Relaxed structures: Hf4NbCN4

One point defect at a time was put into Hf4NbCN4: Hf vacancy (site 2 of 4); Hf vacancy (site 4 of 4). The perfect cell has 30 atoms. Its lattice was held, and the atoms relaxed.

Hf4NbCN4 (R3m), relaxed in r2SCAN:
{"group": "R3m", "cell": {"a": 3.203, "c": 39.121}, "sites": [["C", "3a", 0, 0, 0.1009], ["Hf", "3a", 0, 0, 0.199], ["Hf", "3a", 0, 0, 0.4019], ["Hf", "3a", 0, 0, 0.5999], ["Hf", "3a", 0, 0, 0.9993], ["N", "3a", 0, 0, 0.3], ["N", "3a", 0, 0, 0.5013], ["N", "3a", 0, 0, 0.6992], ["N", "3a", 0, 0, 0.8991], ["Nb", "3a", 0, 0, 0.7993]]}

Hf4NbCN4 (started in R3m), relaxed in PBEsol (doubtful: it relaxed to a cell whose proportions differ from the given one's by over 8%):
{"group": "Cm", "cell": {"a": 5.512, "b": 3.182, "c": 13.094, "beta": 98.07}, "sites": [["C", "2a", 0.1012, 0, 0.3036], ["Hf", "2a", 0.0999, 0.5, 0.7994], ["Hf", "2a", 0.1991, 0, 0.5971], ["Hf", "2a", 0.4016, 0, 0.2051], ["Hf", "2a", 0.4994, 0.5, 0.9983], ["N", "2a", 0.0006, 0.5, 0.5019], ["N", "2a", 0.1996, 0.5, 0.0986], ["N", "2a", 0.2998, 0, 0.8997], ["N", "2a", 0.3992, 0.5, 0.6974], ["Nb", "2a", 0.2997, 0.5, 0.3989]]}

A neutral Hf vacancy (site 2 of 4) in Hf4NbCN4 (R3m), 30-atom cell, relaxed in r2SCAN:
29
Lattice="0 -5.5474 0 -4.8042 -2.7737 0 1.6014 -0.9246 -13.0402" pbc="T T T"
Hf -1.552 -6.5 -12.977
Hf 0.006 -3.649 -12.99
Hf 1.561 -0.954 -12.99
N -3.128 -5.591 -11.865
N 0.001 -5.463 -11.861
N -1.674 -2.816 -11.861
Hf -3.205 -7.398 -10.322
Hf -1.601 -4.62 -10.322
C -1.645 -6.447 -9.069
C -3.168 -3.676 -9.072
C -0.002 -3.74 -9.072
Nb -0.005 -5.725 -7.905
Nb -3.365 -5.454 -7.913
Nb -1.45 -2.681 -7.905
N -3.204 -7.395 -6.451
N -1.603 -4.622 -6.451
N 0.004 -1.851 -6.443
Hf -1.594 -6.476 -5.281
Hf -3.21 -3.704 -5.242
Hf 0.001 -3.689 -5.242
N -3.183 -5.559 -3.95
N -0.004 -5.533 -3.946
N -1.616 -2.777 -3.946
Hf -3.185 -7.386 -2.618
Hf -1.602 -4.644 -2.618
Hf -0.014 -1.841 -2.616
N -1.606 -6.469 -1.288
N -3.197 -3.699 -1.291
N 0.004 -3.703 -1.291

A neutral Hf vacancy (site 2 of 4) in Hf4NbCN4 (R3m), 30-atom cell, relaxed in PBEsol (doubtful: it relaxed to a cell whose proportions differ from the given one's by over 8%):
29
Lattice="0 -5.5122 0 -4.7737 -2.7561 0 1.5912 -0.9187 -12.9645" pbc="T T T"
Hf -1.545 -6.457 -12.905
Hf 0.004 -3.627 -12.914
Hf 1.552 -0.946 -12.914
N -3.115 -5.551 -11.771
N 0.001 -5.436 -11.766
N -1.657 -2.795 -11.766
Hf -3.184 -7.351 -10.277
Hf -1.591 -4.591 -10.277
C -1.618 -6.415 -9.01
C -3.162 -3.662 -9.013
C -0.001 -3.699 -9.013
Nb -0.003 -5.654 -7.835
Nb -3.312 -5.438 -7.843
Nb -1.47 -2.682 -7.835
N -3.185 -7.349 -6.451
N -1.593 -4.592 -6.451
N 0.003 -1.839 -6.447
Hf -1.58 -6.437 -5.241
Hf -3.193 -3.683 -5.22
Hf 0.001 -3.662 -5.22
N -3.166 -5.521 -3.926
N -0.002 -5.497 -3.924
N -1.605 -2.762 -3.924
Hf -3.174 -7.344 -2.607
Hf -1.592 -4.603 -2.607
Hf -0.007 -1.834 -2.601
N -1.595 -6.429 -1.294
N -3.178 -3.675 -1.279
N 0.002 -3.679 -1.279

A neutral Hf vacancy (site 4 of 4) in Hf4NbCN4 (R3m), 30-atom cell, relaxed in r2SCAN:
29
Lattice="0 -5.5474 0 -4.8042 -2.7737 0 1.6014 -0.9246 -13.0402" pbc="T T T"
N -3.205 -5.548 -11.79
N -1.602 -2.771 -11.79
N 0.002 -5.548 -11.75
Hf -3.208 -7.399 -10.36
Hf -1.598 -4.625 -10.376
Hf 0 -1.843 -10.36
C -1.603 -6.475 -9.095
C -3.202 -3.699 -9.097
C 0.001 -3.695 -9.095
Nb -3.191 -5.54 -7.854
Nb -1.602 -2.788 -7.854
Nb -0.01 -5.542 -7.829
N -1.607 -4.62 -6.485
N -3.198 -7.395 -6.445
N 0.001 -1.854 -6.445
Hf -1.601 -6.426 -5.204
Hf -3.16 -3.723 -5.2
Hf -0.04 -3.722 -5.204
N -3.274 -5.589 -3.981
N 0.073 -5.589 -3.984
N -1.601 -2.691 -3.981
Hf -3.203 -7.394 -2.608
Hf -0.002 -1.85 -2.608
N -1.602 -6.542 -1.278
N -3.263 -3.663 -1.275
N 0.06 -3.663 -1.278
Hf -3.156 -5.52 -0.065
Hf -0.049 -5.519 -0.067
Hf -1.601 -2.828 -0.065

A neutral Hf vacancy (site 4 of 4) in Hf4NbCN4 (R3m), 30-atom cell, relaxed in PBEsol (doubtful: it relaxed to a cell whose proportions differ from the given one's by over 8%):
29
Lattice="0 -5.5122 0 -4.7737 -2.7561 0 1.5912 -0.9187 -12.9645" pbc="T T T"
N -3.185 -5.513 -11.712
N 0.002 -5.513 -11.673
N -1.592 -2.754 -11.712
Hf -3.187 -7.352 -10.311
Hf -1.588 -4.595 -10.325
Hf 0 -1.832 -10.311
C -1.592 -6.433 -9.031
C -3.182 -3.675 -9.032
C 0.001 -3.673 -9.031
Nb -3.172 -5.505 -7.794
Nb -0.009 -5.507 -7.773
Nb -1.592 -2.769 -7.794
N -1.595 -4.591 -6.472
N -3.178 -7.348 -6.43
N 0 -1.842 -6.43
Hf -1.591 -6.382 -5.175
Hf -3.138 -3.7 -5.172
Hf -0.042 -3.7 -5.175
N -3.244 -5.548 -3.953
N 0.063 -5.548 -3.955
N -1.591 -2.685 -3.953
Hf -3.182 -7.348 -2.597
Hf -0.001 -1.839 -2.597
N -1.592 -6.491 -1.276
N -3.235 -3.645 -1.274
N 0.052 -3.644 -1.276
Hf -3.137 -5.486 -0.061
Hf -0.046 -5.485 -0.062
Hf -1.591 -2.808 -0.061
